Relaxed structures: SiC

In strained SiC, one Si atom in 16 (site 1 of 2) was replaced by Al, P or In. All runs used one cell of 32 atoms, in which the atoms and the lattice normal to the strained plane relaxed.

SiC (P63mc), under +1% of biaxial strain in the (0001) plane, relaxed in PBEsol (GPAW):
{"group": "P6_3mc", "cell": {"a": 3.11, "c": 10.081}, "sites": [["C", "2a", 0, 0, 0.4998], ["C", "2b", "1/3", "2/3", 0.2505], ["Si", "2a", 0, 0, 0.3118], ["Si", "2b", "1/3", "2/3", 0.0619]]}

Al substituting for Si (site 1 of 2) in SiC (P63mc), under +1% of biaxial strain in the (0001) plane, 1 in 16, spin-polarized, relaxed in PBEsol (GPAW):
{"group": "P3m1", "cell": {"a": 6.221, "c": 10.142}, "sites": [["Al", "1a", 0, 0, 0.9354], ["C", "1a", 0, 0, 0.7409], ["C", "1b", "1/3", "2/3", 0.2527], ["C", "1c", "2/3", "1/3", 0.0003], ["C", "1c", "2/3", "1/3", 0.5008], ["C", "3d", 0.0004, 0.5002, 0.7496], ["C", "3d", 0.1672, 0.3345, 0.4995], ["C", "3d", 0.1731, 0.3462, 0.0041], ["C", "3d", 0.3337, 0.1668, 0.25], ["Si", "1b", "1/3", "2/3", 0.4383], ["Si", "1c", "2/3", "1/3", 0.1877], ["Si", "1c", "2/3", "1/3", 0.6886], ["Si", "3d", 0.0016, 0.5008, 0.9378], ["Si", "3d", 0.166, 0.332, 0.6869], ["Si", "3d", 0.1675, 0.3351, 0.1883], ["Si", "3d", 0.3334, 0.1667, 0.4382]]}

P substituting for Si (site 1 of 2) in SiC (P63mc), under +1% of biaxial strain in the (0001) plane, 1 in 16, relaxed in PBEsol (GPAW):
{"group": "P3m1", "cell": {"a": 6.221, "c": 10.03}, "sites": [["C", "1a", 0, 0, 0.7562], ["C", "1b", "1/3", "2/3", 0.2468], ["C", "1c", "2/3", "1/3", 0.4995], ["C", "1c", "2/3", "1/3", 0], ["C", "3d", 0.1627, 0.3254, 0.9979], ["C", "3d", 0.1661, 0.3322, 0.5008], ["C", "3d", 0.3332, 0.1666, 0.2492], ["C", "3d", 0.5003, 0.0007, 0.7495], ["P", "1a", 0, 0, 0.9388], ["Si", "1b", "1/3", "2/3", 0.4384], ["Si", "1c", "2/3", "1/3", 0.1882], ["Si", "1c", "2/3", "1/3", 0.6873], ["Si", "3d", 0.1657, 0.3314, 0.1887], ["Si", "3d", 0.1678, 0.3356, 0.6892], ["Si", "3d", 0.3334, 0.1667, 0.4383], ["Si", "3d", 0.5019, 0.0038, 0.9372]]}

In substituting for Si (site 1 of 2) in SiC (P63mc), under +1% of biaxial strain in the (0001) plane, 1 in 16, relaxed in PBEsol (GPAW):
{"group": "P3m1", "cell": {"a": 6.221, "c": 10.239}, "sites": [["C", "1a", 0, 0, 0.7272], ["C", "1b", "1/3", "2/3", 0.2561], ["C", "1c", "2/3", "1/3", 0.0005], ["C", "1c", "2/3", "1/3", 0.5013], ["C", "3d", 0.0009, 0.5005, 0.7498], ["C", "3d", 0.168, 0.3359, 0.4981], ["C", "3d", 0.1828, 0.3656, 0.0101], ["C", "3d", 0.3341, 0.167, 0.2504], ["In", "1a", 0, 0, 0.9332], ["Si", "1b", "1/3", "2/3", 0.4378], ["Si", "1c", "2/3", "1/3", 0.1878], ["Si", "1c", "2/3", "1/3", 0.6883], ["Si", "3d", 0.001, 0.5005, 0.9374], ["Si", "3d", 0.1673, 0.3346, 0.6831], ["Si", "3d", 0.1689, 0.3378, 0.1918], ["Si", "3d", 0.3339, 0.1669, 0.4379]]}
